Relaxed structures: La2Ir4NiGe3

In La2Ir4NiGe3, one Ir atom in 12 (site 2 of 3) was replaced by Ag or Pt. All runs used one cell of 30 atoms, in which the atoms and the lattice relaxed.

La2Ir4NiGe3 (P-4m2), relaxed in r2SCAN:
{"group": "P-4m2", "cell": {"a": 4.216, "c": 10.288}, "sites": [["Ge", "1b", 0.5, 0.5, 0], ["Ge", "2g", 0, 0.5, 0.3708], ["Ir", "1c", 0.5, 0.5, 0.5], ["Ir", "1d", 0, 0, 0.5], ["Ir", "2g", 0, 0.5, 0.1297], ["La", "2g", 0, 0.5, 0.7569], ["Ni", "1a", 0, 0, 0]]}

La2Ir4NiGe3 (P-4m2), relaxed in PBEsol:
{"group": "P-4m2", "cell": {"a": 4.178, "c": 10.268}, "sites": [["Ge", "1b", 0.5, 0.5, 0], ["Ge", "2g", 0, 0.5, 0.3699], ["Ir", "1c", 0.5, 0.5, 0.5], ["Ir", "1d", 0, 0, 0.5], ["Ir", "2g", 0, 0.5, 0.1306], ["La", "2g", 0, 0.5, 0.7571], ["Ni", "1a", 0, 0, 0]]}

La2Ir4NiGe3 (P-4m2), relaxed in HSE06:
{"group": "P-4m2", "cell": {"a": 4.2, "c": 10.275}, "sites": [["Ge", "1b", 0.5, 0.5, 0], ["Ge", "2g", 0, 0.5, 0.3707], ["Ir", "1c", 0.5, 0.5, 0.5], ["Ir", "1d", 0, 0, 0.5], ["Ir", "2g", 0, 0.5, 0.1299], ["La", "2g", 0, 0.5, 0.7558], ["Ni", "1a", 0, 0, 0]]}

Ag substituting for Ir (site 2 of 3) in La2Ir4NiGe3 (P-4m2), 1 in 12, relaxed in r2SCAN:
{"group": "C222", "cell": {"a": 5.99, "b": 17.905, "c": 10.329}, "sites": [["Ag", "2d", 0, 0, 0.5], ["Ge", "2b", 0, 0.5, 0], ["Ge", "4g", 0, 0.1666, 0], ["Ge", "4k", 0.25, 0.25, 0.3685], ["Ge", "8l", 0.239, 0.4132, 0.6334], ["Ir", "2c", 0, 0.5, 0.5], ["Ir", "4h", 0, 0.1667, 0.5], ["Ir", "4h", 0, 0.332, 0.5], ["Ir", "4k", 0.25, 0.25, 0.1275], ["Ir", "8l", 0.2479, 0.0826, 0.8715], ["La", "4k", 0.25, 0.25, 0.7616], ["La", "8l", 0.2498, 0.4154, 0.2402], ["Ni", "2a", 0, 0, 0], ["Ni", "4g", 0, 0.3346, 0]]}

Ag substituting for Ir (site 2 of 3) in La2Ir4NiGe3 (P-4m2), 1 in 12, relaxed in PBEsol:
{"group": "C222", "cell": {"a": 5.927, "b": 17.702, "c": 10.339}, "sites": [["Ag", "2d", 0, 0, 0.5], ["Ge", "2b", 0, 0.5, 0], ["Ge", "4g", 0, 0.1667, 0], ["Ge", "4k", 0.25, 0.25, 0.3678], ["Ge", "8l", 0.2396, 0.4135, 0.6338], ["Ir", "2c", 0, 0.5, 0.5], ["Ir", "4h", 0, 0.1664, 0.5], ["Ir", "4h", 0, 0.3319, 0.5], ["Ir", "4k", 0.25, 0.25, 0.1291], ["Ir", "8l", 0.2477, 0.0825, 0.8702], ["La", "4k", 0.25, 0.25, 0.7618], ["La", "8l", 0.2496, 0.4155, 0.2395], ["Ni", "2a", 0, 0, 0], ["Ni", "4g", 0, 0.3345, 0]]}

Ag substituting for Ir (site 2 of 3) in La2Ir4NiGe3 (P-4m2), 1 in 12, relaxed in HSE06:
{"group": "C222", "cell": {"a": 5.961, "b": 17.813, "c": 10.346}, "sites": [["Ag", "2d", 0, 0, 0.5], ["Ge", "2b", 0, 0.5, 0], ["Ge", "4g", 0, 0.1664, 0], ["Ge", "4k", 0.25, 0.25, 0.3676], ["Ge", "8l", 0.2374, 0.4127, 0.6337], ["Ir", "2c", 0, 0.5, 0.5], ["Ir", "4h", 0, 0.1666, 0.5], ["Ir", "4h", 0, 0.3314, 0.5], ["Ir", "4k", 0.25, 0.25, 0.1269], ["Ir", "8l", 0.2474, 0.0823, 0.8711], ["La", "4k", 0.25, 0.25, 0.7614], ["La", "8l", 0.2493, 0.4151, 0.2412], ["Ni", "2a", 0, 0, 0], ["Ni", "4g", 0, 0.3351, 0]]}

Pt substituting for Ir (site 2 of 3) in La2Ir4NiGe3 (P-4m2), 1 in 12, relaxed in r2SCAN:
{"group": "C222", "cell": {"a": 5.949, "b": 17.847, "c": 10.357}, "sites": [["Ge", "2b", 0, 0.5, 0], ["Ge", "4g", 0, 0.1667, 0], ["Ge", "4k", 0.25, 0.25, 0.3696], ["Ge", "8l", 0.2446, 0.4149, 0.6318], ["Ir", "2c", 0, 0.5, 0.5], ["Ir", "4h", 0, 0.1662, 0.5], ["Ir", "4h", 0, 0.3326, 0.5], ["Ir", "4k", 0.25, 0.25, 0.1295], ["Ir", "8l", 0.2491, 0.083, 0.8703], ["La", "4k", 0.25, 0.25, 0.7597], ["La", "8l", 0.2494, 0.0837, 0.2414], ["Ni", "2a", 0, 0, 0], ["Ni", "4g", 0, 0.3337, 0], ["Pt", "2d", 0, 0, 0.5]]}

Pt substituting for Ir (site 2 of 3) in La2Ir4NiGe3 (P-4m2), 1 in 12, relaxed in PBEsol:
{"group": "C222", "cell": {"a": 5.895, "b": 17.681, "c": 10.342}, "sites": [["Ge", "2b", 0, 0.5, 0], ["Ge", "4g", 0, 0.1667, 0], ["Ge", "4k", 0.25, 0.25, 0.3688], ["Ge", "8l", 0.245, 0.415, 0.6323], ["Ir", "2c", 0, 0.5, 0.5], ["Ir", "4h", 0, 0.1662, 0.5], ["Ir", "4h", 0, 0.3326, 0.5], ["Ir", "4k", 0.25, 0.25, 0.1306], ["Ir", "8l", 0.249, 0.083, 0.8692], ["La", "4k", 0.25, 0.25, 0.7598], ["La", "8l", 0.2496, 0.0837, 0.2411], ["Ni", "2a", 0, 0, 0], ["Ni", "4g", 0, 0.3337, 0], ["Pt", "2d", 0, 0, 0.5]]}

Pt substituting for Ir (site 2 of 3) in La2Ir4NiGe3 (P-4m2), 1 in 12, relaxed in HSE06:
{"group": "C222", "cell": {"a": 5.924, "b": 17.773, "c": 10.354}, "sites": [["Ge", "2b", 0, 0.5, 0], ["Ge", "4g", 0, 0.1667, 0], ["Ge", "4k", 0.25, 0.25, 0.3693], ["Ge", "8l", 0.2442, 0.4147, 0.632], ["Ir", "2c", 0, 0.5, 0.5], ["Ir", "4h", 0, 0.1661, 0.5], ["Ir", "4h", 0, 0.3324, 0.5], ["Ir", "4k", 0.25, 0.25, 0.1293], ["Ir", "8l", 0.2489, 0.083, 0.8702], ["La", "4k", 0.25, 0.25, 0.7585], ["La", "8l", 0.2496, 0.0838, 0.2427], ["Ni", "2a", 0, 0, 0], ["Ni", "4g", 0, 0.3338, 0], ["Pt", "2d", 0, 0, 0.5]]}
